Relaxed structures: BaRh2As2

In BaRh2As2, one Ba atom in 5 was replaced by Sr or Cs. All runs used one cell of 25 atoms, in which the atoms and the lattice relaxed.

Sr substituting for Ba in BaRh2As2 (I4/mmm), 1 in 5, relaxed in r2SCAN (VASP):
{"group": "I4/m", "cell": {"a": 9.054, "c": 12.905}, "sites": [["As", "4e", 0, 0, 0.3554], ["As", "16i", 0.0998, 0.2995, 0.1431], ["Ba", "8h", 0.1017, 0.3002, 0.5], ["Rh", "4d", 0, 0.5, 0.25], ["Rh", "16i", 0.1001, 0.8, 0.2494], ["Sr", "2a", 0, 0, 0]]}

Sr substituting for Ba in BaRh2As2 (I4/mmm), 1 in 5, relaxed in PBEsol (Quantum ESPRESSO):
{"group": "I4/m", "cell": {"a": 8.996, "c": 12.68}, "sites": [["As", "4e", 0, 0, 0.3581], ["As", "16i", 0.1, 0.7002, 0.1404], ["Ba", "8h", 0.1017, 0.6997, 0.5], ["Rh", "4d", 0, 0.5, 0.25], ["Rh", "16i", 0.1, 0.2, 0.2493], ["Sr", "2a", 0, 0, 0]]}

Cs substituting for Ba in BaRh2As2 (I4/mmm), 1 in 5, relaxed in r2SCAN (VASP):
{"group": "I4/m", "cell": {"a": 9.049, "c": 13.316}, "sites": [["As", "4e", 0, 0, 0.3578], ["As", "16i", 0.1008, 0.3017, 0.1484], ["Ba", "8h", 0.1083, 0.3037, 0.5], ["Cs", "2a", 0, 0, 0], ["Rh", "4d", 0, 0.5, 0.25], ["Rh", "16i", 0.0992, 0.8009, 0.2512]]}

Cs substituting for Ba in BaRh2As2 (I4/mmm), 1 in 5, relaxed in PBEsol (Quantum ESPRESSO):
{"group": "I4/m", "cell": {"a": 8.981, "c": 13.1}, "sites": [["As", "4e", 0, 0, 0.3606], ["As", "16i", 0.1003, 0.3009, 0.1457], ["Ba", "8h", 0.1069, 0.3043, 0.5], ["Cs", "2a", 0, 0, 0], ["Rh", "4d", 0, 0.5, 0.25], ["Rh", "16i", 0.0994, 0.8009, 0.2516]]}
